Relaxed structures: BN

One point defect at a time was put into strained BN: B vacancy; N vacancy; Li interstitial. The perfect cell has 36 atoms. Its lattice was held, and the atoms relaxed.

BN (P63mc), under +1.5% of biaxial strain in the (0001) plane, relaxed in PBEsol (VASP):
{"group": "P6_3mc", "cell": {"a": 2.58, "c": 4.198}, "sites": [["B", "2b", "1/3", "2/3", 0.9999], ["N", "2b", "1/3", "2/3", 0.6251]]}

A neutral B vacancy in BN (P63mc), under +1.5% of biaxial strain in the (0001) plane, 36-atom cell, spin-polarized, relaxed in PBEsol (VASP):
{"group": "R3m", "cell": {"a": 7.741, "c": 12.594}, "sites": [["B", "3a", 0, 0, 0.2224], ["B", "3a", 0, 0, 0.5564], ["B", "9b", 0.221, 0.4419, 0.3902], ["B", "9b", 0.2217, 0.1108, 0.0544], ["B", "9b", 0.2222, 0.4444, 0.0552], ["B", "18c", 0.0004, 0.3303, 0.8893], ["N", "3a", 0, 0, 0.0251], ["N", "3a", 0, 0, 0.347], ["N", "3a", 0, 0, 0.6826], ["N", "9b", 0.2099, 0.4198, 0.5099], ["N", "9b", 0.2212, 0.1106, 0.5135], ["N", "9b", 0.2216, 0.4432, 0.8477], ["N", "18c", 0.0004, 0.3326, 0.0132]]}

A neutral N vacancy in BN (P63mc), under +1.5% of biaxial strain in the (0001) plane, 36-atom cell, spin-polarized, relaxed in PBEsol (VASP):
{"group": "R3m", "cell": {"a": 7.741, "c": 12.594}, "sites": [["B", "3a", 0, 0, 0.2214], ["B", "3a", 0, 0, 0.5551], ["B", "3a", 0, 0, 0.8868], ["B", "9b", 0.2176, 0.4352, 0.7238], ["B", "9b", 0.2216, 0.1108, 0.7225], ["B", "9b", 0.2219, 0.4438, 0.0556], ["B", "18c", 0.0006, 0.3335, 0.5557], ["N", "3a", 0, 0, 0.3467], ["N", "3a", 0, 0, 0.6801], ["N", "9b", 0.2221, 0.111, 0.8475], ["N", "9b", 0.2222, 0.4444, 0.1804], ["N", "9b", 0.2222, 0.4444, 0.8466], ["N", "18c", 0.0001, 0.3322, 0.0138]]}

A neutral Li interstitial in BN (P63mc), under +1.5% of biaxial strain in the (0001) plane, 36-atom cell, relaxed in PBEsol (VASP):
{"group": "R3m", "cell": {"a": 7.741, "c": 12.594}, "sites": [["B", "9b", 0.1037, 0.5519, 0.5034], ["B", "9b", 0.11, 0.22, 0.5011], ["B", "9b", 0.1106, 0.2212, 0.1666], ["B", "9b", 0.214, 0.428, 0.331], ["B", "9b", 0.2214, 0.1107, 0.001], ["B", "9b", 0.2215, 0.1108, 0.335], ["Li", "3a", 0, 0, 0.728], ["N", "9b", 0.1092, 0.2183, 0.2898], ["N", "9b", 0.1103, 0.5552, 0.2911], ["N", "9b", 0.1103, 0.5552, 0.6247], ["N", "9b", 0.2191, 0.4382, 0.4581], ["N", "9b", 0.2212, 0.1106, 0.124], ["N", "9b", 0.2219, 0.1109, 0.4578]]}
